Relaxed structures from a DFT study of Nb on Zr's site in Pb2ZrTiO6 (R3m)

They can include metastable forms and reference structures, such as a clean host or a free molecule. Learned potentials proposed many of the starting structures, and made any amorphous part.

A periodic cell (1 Nb, 36 O, 12 Pb, 6 Ti and 5 Zr atoms, net moment 1 μB), relaxed in DD-RSH-CAM:
60
Lattice="5.7339 -6.621 -4.7477 -2.867 8.2762 -4.7477 5.7339 6.621 4.7477" pbc="T T T"
O 4.137 2.513 -7.623
Ti 2.921 1.687 -6.232
O 5.745 -1.683 -5.327
O 4.29 0.847 -5.334
O 2.808 3.304 -5.286
O 1.378 5.824 -5.284
O 4.257 5.819 -5.317
O 7.098 5.789 -5.32
Pb 5.866 3.322 -4.755
Pb 0.159 3.292 -4.741
Pb -2.792 8.299 -4.723
Zr 5.693 0.017 -3.87
Zr 8.685 4.946 -3.882
Zr 2.929 4.965 -3.854
O 4.18 -0.868 -2.862
O 7.193 -0.881 -2.898
O 5.784 1.757 -2.874
O 1.362 4.122 -2.869
O 7.101 4.13 -2.911
O 8.554 6.701 -2.893
O 2.803 6.756 -2.882
O 7.189 9.014 -2.86
O 1.352 9.076 -2.94
O 4.128 9.108 -2.89
O 4.393 4.089 -2.849
Pb 5.924 -3.306 -2.436
Pb 2.742 1.62 -2.389
Pb 8.509 1.678 -2.381
Pb 0.165 6.623 -2.419
Pb 6.016 6.551 -2.444
Ti 2.908 -1.657 -1.474
Ti 8.642 -1.659 -1.501
Ti -0.032 3.318 -1.488
Ti 5.675 3.302 -1.476
Ti 2.955 8.237 -1.47
O 2.759 -0.02 -0.567
O 8.499 -0.016 -0.575
O 1.432 2.479 -0.565
O 7.156 2.491 -0.597
O 10.049 2.45 -0.568
O 5.774 4.971 -0.582
O 7.19 7.439 -0.58
O 1.428 7.454 -0.605
O 2.798 9.921 -0.602
O 4.273 12.388 -0.598
O 4.309 2.537 -0.519
O 4.277 7.491 -0.535
Pb 5.839 -0.038 -0.038
Pb 2.802 4.907 0.031
Pb 8.542 4.971 0.027
Nb 2.896 1.63 0.85
Zr 8.62 1.649 0.891
Zr 5.704 6.6 0.879
O 2.701 3.399 1.858
O 8.518 3.4 1.869
O 4.182 5.727 1.886
O 7.22 5.745 1.856
O 5.843 8.359 1.867
O 4.389 10.653 1.888
Pb 5.865 3.278 2.321

A periodic cell (1 Nb, 36 O, 12 Pb, 6 Ti and 5 Zr atoms, charge -1, net moment 2 μB), relaxed in DD-RSH-CAM:
60
Lattice="5.7339 -6.621 -4.7477 -2.867 8.2762 -4.7477 5.7339 6.621 4.7477" pbc="T T T"
O 4.144 2.484 -7.599
Ti 2.922 1.695 -6.238
O 5.767 -1.612 -5.307
O 4.296 0.849 -5.322
O 2.816 3.288 -5.289
O 1.405 5.794 -5.319
O 4.276 5.776 -5.336
O 7.111 5.786 -5.331
Pb 0.13 3.328 -4.744
Pb 5.852 3.32 -4.745
Zr 5.705 0.015 -3.867
Zr 2.937 4.978 -3.862
Zr 8.656 4.983 -3.904
O 4.188 -0.883 -2.876
O 7.189 -0.919 -2.886
O 5.763 1.766 -2.872
O 1.391 4.124 -2.919
O 7.088 4.129 -2.917
O 2.808 6.749 -2.887
O 8.545 6.698 -2.88
O 1.365 9.048 -2.934
O 4.097 9.11 -2.895
O 4.386 4.079 -2.848
O 7.183 8.99 -2.836
Pb 5.917 -3.257 -2.439
Pb 2.73 1.637 -2.383
Pb 8.584 1.755 -2.357
Pb 6.003 6.582 -2.431
Pb 0.14 6.654 -2.391
Ti 2.91 -1.66 -1.478
Ti 8.638 -1.642 -1.495
Ti 5.678 3.296 -1.485
Ti -0.013 3.35 -1.542
Ti 2.944 8.256 -1.482
O 2.809 -0.053 -0.561
O 7.142 2.486 -0.593
O 5.768 4.966 -0.58
O 7.191 7.41 -0.573
O 1.43 7.464 -0.598
O 2.779 9.925 -0.624
O 4.289 12.374 -0.61
O 8.48 -0.057 -0.543
O 9.973 2.332 -0.525
O 1.533 2.369 -0.494
O 4.339 2.506 -0.508
O 4.281 7.5 -0.546
Pb 5.798 0.01 -0.018
Pb 0.055 0.119 0.016
Pb 2.787 4.914 0.044
Pb 8.561 4.98 0.027
Nb 2.885 1.643 0.85
Zr 8.626 1.656 0.89
Zr 5.706 6.599 0.865
O 4.318 10.633 1.834
O 2.743 3.398 1.859
O 8.514 3.401 1.861
O 4.178 5.746 1.883
O 7.225 5.743 1.853
O 5.85 8.346 1.857
Pb 5.842 3.285 2.319

A periodic cell (1 Nb, 36 O, 12 Pb, 6 Ti and 5 Zr atoms, net moment 1 μB), relaxed in DD-RSH-CAM:
60
Lattice="5.7339 -6.621 -4.7477 -2.867 8.2762 -4.7477 5.7339 6.621 4.7477" pbc="T T T"
O 4.3 2.511 -7.69
Ti 2.824 1.628 -6.199
O 5.709 -1.658 -5.351
O 4.302 0.847 -5.367
O 4.305 5.78 -5.352
O 2.877 3.29 -5.328
O 1.47 5.773 -5.312
O 7.096 5.77 -5.32
Pb 2.914 8.252 -4.758
Pb 2.899 -1.664 -4.712
Pb 5.744 3.338 -4.74
Pb 0.005 3.357 -4.709
Pb -2.787 8.245 -4.749
Zr 5.764 0.017 -3.877
Zr 2.86 4.968 -3.872
Zr 8.612 4.982 -3.875
O 7.243 -0.924 -2.9
O 4.229 -0.811 -2.922
O 5.73 1.766 -2.879
O 1.322 4.11 -2.882
O 4.386 4.119 -2.868
O 7.058 4.107 -2.863
O 2.849 6.746 -2.907
O 8.595 6.744 -2.878
O 1.407 9.107 -2.938
O 4.165 9.068 -2.89
O 7.281 9.057 -2.87
Pb 5.756 -3.305 -2.383
Pb 2.895 1.626 -2.372
Pb 8.62 1.767 -2.391
Pb 5.777 6.496 -2.398
Pb 0.023 6.586 -2.382
Ti 2.903 -1.663 -1.54
Ti 8.611 -1.621 -1.482
Ti 0.017 3.294 -1.473
Ti 5.731 3.293 -1.482
Ti 2.926 8.246 -1.465
O 8.56 -0.027 -0.57
O 1.426 2.534 -0.555
O 4.281 2.502 -0.557
O 7.15 2.473 -0.593
O 10.03 2.468 -0.581
O 5.728 4.964 -0.581
O 1.437 7.436 -0.626
O 4.285 7.444 -0.565
O 7.183 7.433 -0.557
O 2.823 9.883 -0.575
O 2.808 0.18 -0.508
O 4.189 12.385 -0.528
Pb 2.866 4.898 0.001
Nb 2.885 1.611 0.89
Zr 8.627 1.621 0.902
Zr 5.721 6.61 0.911
O 2.842 3.309 1.766
O 8.564 3.368 1.837
O 4.207 5.698 1.878
O 7.226 5.744 1.88
O 5.731 8.366 1.88
O 4.342 10.666 1.874
Pb 5.835 3.323 2.375

A periodic cell (36 O, 12 Pb, 6 Ti and 6 Zr atoms), relaxed in DD-RSH-CAM:
60
Lattice="5.7339 -6.621 -4.7477 -2.867 8.2762 -4.7477 5.7339 6.621 4.7477" pbc="T T T"
Pb 2.88 1.669 -9.477
O 4.201 2.424 -7.629
Ti 2.922 1.674 -6.23
O 5.76 -1.672 -5.331
O 4.296 0.834 -5.322
O 2.839 3.295 -5.312
O 1.418 5.802 -5.325
O 4.298 5.788 -5.327
O 7.139 5.8 -5.315
Pb 0.119 3.291 -4.738
Pb 5.848 3.322 -4.739
Pb 2.893 8.29 -4.73
Zr 5.731 0.015 -3.864
Zr 2.934 4.964 -3.852
Zr 8.673 4.959 -3.873
O 4.219 -0.893 -2.878
O 7.22 -0.904 -2.891
O 5.778 1.756 -2.883
O 1.367 4.097 -2.886
O 4.403 4.072 -2.861
O 7.108 4.106 -2.899
O 2.837 6.719 -2.875
O 8.547 6.703 -2.881
O 1.479 9.02 -2.886
O 7.226 9.026 -2.878
O 4.181 9.087 -2.879
Pb 5.813 -3.235 -2.389
Pb 2.814 1.641 -2.397
Pb 8.593 1.71 -2.385
Pb 5.949 6.594 -2.422
Pb 0.158 6.664 -2.406
Ti 2.9 -1.655 -1.489
Ti 8.646 -1.647 -1.487
Ti 0.004 3.326 -1.493
Ti 5.717 3.301 -1.486
Ti 2.938 8.263 -1.486
O 2.842 -0.01 -0.592
O 8.577 -0.018 -0.574
O 1.433 2.483 -0.592
O 4.326 2.474 -0.565
O 7.17 2.484 -0.592
O 10.055 2.46 -0.573
O 5.769 4.953 -0.583
O 1.446 7.444 -0.582
O 7.19 7.44 -0.584
O 4.287 7.469 -0.551
O 2.834 9.927 -0.592
O 4.306 12.407 -0.586
Pb 2.839 4.966 0.032
Pb 8.575 4.977 0.021
Zr 2.876 1.655 0.886
Zr 8.623 1.654 0.884
Zr 5.729 6.611 0.879
O 2.834 3.399 1.864
O 8.557 3.402 1.866
O 4.204 5.741 1.878
O 7.249 5.745 1.856
O 5.801 8.362 1.857
O 4.39 10.664 1.879
Pb 5.827 3.287 2.343

A periodic cell (1 Nb, 36 O, 12 Pb, 6 Ti and 5 Zr atoms, charge -1, net moment 2 μB), relaxed in HSE06:
60
Lattice="5.7339 -6.621 -4.7477 -2.867 8.2762 -4.7477 5.7339 6.621 4.7477" pbc="T T T"
O 4.158 2.49 -7.599
Ti 2.925 1.694 -6.24
O 5.77 -1.627 -5.303
O 4.296 0.845 -5.317
O 2.813 3.293 -5.28
O 1.4 5.792 -5.302
O 4.267 5.781 -5.329
O 7.109 5.786 -5.316
Pb 0.128 3.332 -4.762
Pb 5.849 3.313 -4.762
Zr 5.709 0.01 -3.874
Zr 2.933 4.977 -3.865
Zr 8.656 4.977 -3.908
O 4.194 -0.879 -2.87
O 7.194 -0.916 -2.883
O 5.761 1.757 -2.865
O 1.386 4.12 -2.905
O 7.086 4.122 -2.906
O 2.799 6.748 -2.88
O 8.543 6.697 -2.875
O 1.362 9.051 -2.919
O 4.1 9.117 -2.894
O 4.383 4.078 -2.838
O 7.182 8.993 -2.831
Pb 5.92 -3.265 -2.462
Pb 6.007 6.58 -2.454
Pb 2.722 1.64 -2.412
Pb 8.589 1.76 -2.383
Pb 0.145 6.644 -2.416
Ti 2.911 -1.654 -1.474
Ti 8.639 -1.646 -1.497
Ti -0.007 3.345 -1.544
Ti 5.677 3.29 -1.478
Ti 2.937 8.259 -1.484
O 7.148 2.482 -0.584
O 5.769 4.971 -0.568
O 7.19 7.418 -0.563
O 1.423 7.466 -0.588
O 2.773 9.931 -0.614
O 4.285 12.379 -0.599
O 8.48 -0.055 -0.536
O 2.813 -0.043 -0.541
O 9.99 2.338 -0.527
O 1.518 2.38 -0.491
O 4.334 2.508 -0.485
O 4.276 7.503 -0.537
Pb 5.8 0.006 -0.038
Pb 0.049 0.119 -0.011
Pb 2.793 4.914 0.019
Pb 8.566 4.979 0.006
Nb 2.885 1.637 0.837
Zr 8.628 1.655 0.88
Zr 5.709 6.605 0.861
O 4.322 10.629 1.848
O 2.74 3.381 1.861
O 8.506 3.401 1.867
O 4.185 5.744 1.886
O 7.231 5.757 1.863
O 5.852 8.349 1.868
Pb 5.852 3.282 2.3

A periodic cell (1 Nb, 36 O, 12 Pb, 6 Ti and 5 Zr atoms, charge -1, net moment 2 μB), relaxed in DD-RSH-CAM:
60
Lattice="5.7339 -6.621 -4.7477 -2.867 8.2762 -4.7477 5.7339 6.621 4.7477" pbc="T T T"
O 4.207 2.388 -7.598
Ti 2.925 1.69 -6.24
O 4.305 5.737 -5.353
O 5.725 -1.692 -5.308
O 4.3 0.832 -5.321
O 2.821 3.273 -5.293
O 1.466 5.781 -5.296
O 7.08 5.755 -5.318
Pb 2.867 -1.64 -4.73
Pb 0.127 3.297 -4.725
Pb 5.812 3.398 -4.744
Pb -2.761 8.295 -4.723
Zr 5.73 0.042 -3.883
Zr 2.903 4.976 -3.857
Zr 8.675 4.966 -3.878
O 7.21 -0.969 -2.908
O 4.239 -0.85 -2.914
O 5.789 1.754 -2.87
O 1.351 4.09 -2.882
O 4.39 4.067 -2.855
O 7.087 4.102 -2.9
O 2.841 6.715 -2.876
O 8.516 6.696 -2.865
O 1.402 8.935 -2.892
O 7.204 9.022 -2.859
O 4.144 9.094 -2.891
Pb 0.144 6.825 -2.46
Pb 5.791 -3.193 -2.396
Pb 2.726 1.601 -2.386
Pb 8.56 1.802 -2.398
Pb 5.974 6.593 -2.427
Ti 2.903 -1.674 -1.539
Ti 8.63 -1.615 -1.48
Ti 5.684 3.296 -1.488
Ti -0.007 3.353 -1.475
Ti 2.93 8.268 -1.493
O 8.549 -0.043 -0.569
O 1.392 2.512 -0.56
O 7.181 2.478 -0.615
O 10.024 2.45 -0.587
O 5.762 4.953 -0.582
O 1.46 7.389 -0.592
O 7.175 7.424 -0.575
O 2.786 9.895 -0.591
O 2.763 0.146 -0.493
O 4.363 2.471 -0.505
O 4.274 7.465 -0.55
O 4.18 12.402 -0.55
Pb 5.685 0.047 0.03
Pb 2.805 4.986 -0.001
Nb 2.863 1.688 0.842
Zr 8.621 1.639 0.87
Zr 5.703 6.6 0.863
O 2.809 3.304 1.812
O 8.518 3.371 1.837
O 4.189 5.685 1.865
O 7.236 5.768 1.863
O 5.825 8.339 1.853
O 4.353 10.61 1.881
Pb 5.846 3.31 2.362

A periodic cell (1 Nb, 36 O, 12 Pb, 6 Ti and 5 Zr atoms, atomic moments summing to 0.9 μB), relaxed in r2SCAN:
60
Lattice="5.7339 -6.621 -4.7477 -2.867 8.2762 -4.7477 5.7339 6.621 4.7477" pbc="T T T"
O 3.013 0.136 -7.631
O 4.331 2.537 -7.606
Ti 2.819 1.633 -6.244
O 5.71 -1.63 -5.302
O 4.326 0.886 -5.316
O 2.87 3.31 -5.333
O 4.378 5.728 -5.293
O 1.496 5.839 -5.306
O 7.263 5.891 -5.292
Pb 5.66 3.274 -4.814
Zr 5.733 0 -3.891
Zr 8.565 4.947 -3.866
Zr 2.844 4.97 -3.894
O 7.243 -0.89 -2.855
O 5.785 1.765 -2.854
O 4.354 4.046 -2.865
O 2.939 6.732 -2.869
O 7.291 9.031 -2.886
O 1.493 9.119 -2.894
O 4.202 9.107 -2.854
O 4.204 -0.81 -2.849
O 1.366 4.101 -2.84
O 7.052 4.168 -2.818
Pb -0.11 6.542 -2.467
Pb 5.621 -3.303 -2.449
Pb 8.591 1.571 -2.445
Pb 2.895 1.71 -2.422
Pb 5.616 6.583 -2.449
Ti 8.582 -1.699 -1.55
Ti 2.845 -1.617 -1.496
Ti 0.008 3.286 -1.488
Ti 5.739 3.303 -1.498
Ti 2.841 8.282 -1.517
O 8.631 0.018 -0.572
O 5.657 4.974 -0.557
O 7.204 7.411 -0.553
O 1.458 7.46 -0.553
O 4.317 7.5 -0.561
O 2.893 0.045 -0.486
O 4.302 2.449 -0.537
O 1.494 2.547 -0.492
O 7.176 2.525 -0.536
O 10.057 2.485 -0.544
O 2.869 9.959 -0.542
O 4.368 12.397 -0.528
Pb 5.672 0.037 -0.052
Pb 2.859 4.941 -0.07
Pb 8.607 4.936 -0.019
Pb 5.666 9.961 -0.02
Nb 2.819 1.637 0.872
Zr 8.597 1.64 0.874
Zr 5.729 6.623 0.868
O 2.994 3.357 1.861
O 8.703 3.41 1.894
O 7.227 5.719 1.904
O 4.196 5.797 1.876
O 5.766 8.374 1.905
O 4.405 10.744 1.892
Pb 5.699 3.275 2.311
Pb 5.621 6.516 4.638
